Computed properties of CdZrSb2 (P3m1)

The starting structure is that of InN (P6_3mc), with In replaced by equal parts of Cd and Zr and N replaced by Sb in one ordered arrangement.

We optimised the atoms and lattice with plane-wave PBE in VASP, keeping the symmetry. For comparison we relaxed it with the machine-learned potential PET-MAD-S 1.6.

Computing times, on virtual CPUs of a shared server
Method | k-points | Work | Runs | Total CPU time
PBE (VASP) | 2×2×2 to 8×8×5 | 4 cells of 4 to 36 atoms, relaxed, some with phonons and elastic constants | 49 | 13 h
r2SCAN (VASP) | 4×4×4 or 8×8×5 | 2 cells of 4 to 16 atoms, relaxed | 9 | 14 h
PET-MAD-S 1.6 | n/a | 4 cells of 4 to 36 atoms, relaxed, some with phonons and elastic constants | 59 | 1.7 min
This crystal was computed as one of a series. A total includes any relaxation, mostly from another method's geometry, and further runs for band edges, spin states, other properties or references, whose cells and meshes can differ.

data_CdZrSb2
_symmetry_space_group_name_H-M 'P3m1'
_symmetry_Int_Tables_number 156
_cell_length_a 4.737
_cell_length_b 4.737
_cell_length_c 6.268
_cell_angle_alpha 90
_cell_angle_beta 90
_cell_angle_gamma 120
loop_
_atom_site_label
_atom_site_fract_x
_atom_site_fract_y
_atom_site_fract_z
Zr1 0 0 0.6552
Cd1 0.3333 0.6667 0.9596
Sb1 0 0 0.1199
Sb2 0.3333 0.6667 0.5053

Property | Method and value
Formation energy (eV/atom) | PBE gives −0.117, PET-MAD-S 1.6 gives −0.218
Bulk modulus (GPa) | PBE gives 38, PET-MAD-S 1.6 gives 41
Shear modulus (GPa) | PBE gives 13, PET-MAD-S 1.6 gives 14

At 0 K, PBE finds no imaginary vibration at the zone centre.